Relaxed structures: C2H4N4

In C2H4N4, every N atom was replaced by P, As or Sb. Each began in the structure of C2H4N4, and the atoms and the lattice relaxed within its symmetry.

C2H4N4 (P21/c), relaxed in vdW-DF-cx (SIESTA):
{"group": "P2_1/c", "cell": {"a": 3.662, "b": 12.093, "c": 9.244, "beta": 91.3}, "sites": [["C", "4e", 0.4921, 0.6261, 0.2506], ["C", "4e", 0.4992, 0.6381, 0.0004], ["H", "4e", 0.1542, 0.6904, 0.6289], ["H", "4e", 0.1605, 0.1137, 0.7753], ["H", "4e", 0.1643, 0.1101, 0.9663], ["H", "4e", 0.1817, 0.5466, 0.6327], ["N", "4e", 0.0025, 0.6154, 0.6295], ["N", "4e", 0.3842, 0.6745, 0.128], ["N", "4e", 0.423, 0.1156, 0.622], ["N", "4e", 0.4371, 0.0901, 0.13]]}

C2H4Sb4 (P21/c), relaxed in rVV10 (our DFT code):
{"group": "P2_1/c", "cell": {"a": 3.695, "b": 16.38, "c": 12.561, "beta": 102.0}, "sites": [["C", "4e", 0.2151, 0.0972, 0.6707], ["C", "4e", 0.4106, 0.5844, 0.0173], ["H", "4e", 0.0243, 0.0866, 0.0624], ["H", "4e", 0.1279, 0.1855, 0.2219], ["H", "4e", 0.4102, 0.0693, 0.8991], ["H", "4e", 0.4305, 0.6964, 0.4234], ["Sb", "4e", 0.1068, 0.163, 0.5136], ["Sb", "4e", 0.2153, 0.6168, 0.3391], ["Sb", "4e", 0.3276, 0.1602, 0.8229], ["Sb", "4e", 0.3494, 0.5124, 0.8588]]}

C2H4Sb4 (P21/c), relaxed in vdW-DF-cx (SIESTA):
{"group": "P2_1/c", "cell": {"a": 3.673, "b": 16.153, "c": 12.431, "beta": 102.32}, "sites": [["C", "4e", 0.2319, 0.0953, 0.6769], ["C", "4e", 0.3971, 0.585, 0.0146], ["H", "4e", 0.0227, 0.0979, 0.0758], ["H", "4e", 0.1405, 0.1945, 0.243], ["H", "4e", 0.4327, 0.7098, 0.4033], ["H", "4e", 0.4451, 0.0591, 0.9051], ["Sb", "4e", 0.1244, 0.1654, 0.5197], ["Sb", "4e", 0.2109, 0.626, 0.3212], ["Sb", "4e", 0.3346, 0.5096, 0.8566], ["Sb", "4e", 0.3589, 0.1548, 0.8349]]}
